Computed properties of Ga2AlAs2Sb (I-4m2)

The starting structure is that of GaAs (F-43m), with 1/3 of the Ga replaced by Al and 1/3 of the As replaced by Sb in one ordered arrangement.

How was it computed?
We optimised the atoms and lattice with plane-wave PBE in GPAW, keeping the symmetry. We then ran the hybrid HSE06 (VASP) on the result. For comparison we relaxed it with the machine-learned potential PET-OMAD-S.

Computing times, on virtual CPUs of a shared server
Method | k-points | One run
PBE (GPAW) | 6×6×6 | 3.9 min on 2 CPUs
r2SCAN (VASP) | 6×6×6 | not given
HSE06 (VASP) | 4×4×4 | not given
PET-OMAD-S | n/a | under 1 s on 1 CPU
One run is the wall time to compute the 6-atom cell from scratch, at fixed geometry with those k-points, plus any analysis of its bands, orbitals and charges, which differs between methods.

Spin-orbit coupling is left out of the properties listed below, though the crystal holds Sb.

What does the calculation predict?
Method | Band gap (eV) | Formation energy (eV/atom) | Volume per atom (Å³) | Bulk modulus (GPa)
PBE | 0.17 | −0.306 | 25.73 | n/a
HSE06 | 0.91 | n/a | n/a | n/a
PET-OMAD-S | n/a | −0.265 | 24.63 | 58

The PBE gap is so narrow that the bands may be crossed or inverted.

What is known of its stability?
At 0 K, PBE in the program VASP finds no imaginary vibration at the zone centre.

Where are the atoms?
data_Ga2AlAs2Sb
_symmetry_space_group_name_H-M 'I-4m2'
_symmetry_Int_Tables_number 119
_cell_length_a 4.185
_cell_length_b 4.185
_cell_length_c 17.626
_cell_angle_alpha 90
_cell_angle_beta 90
_cell_angle_gamma 90
loop_
_atom_site_label
_atom_site_fract_x
_atom_site_fract_y
_atom_site_fract_z
Al1 0 0 0
Ga1 0 0 0.3412
As1 0 0.5 0.0783
Sb1 0.5 0 0.25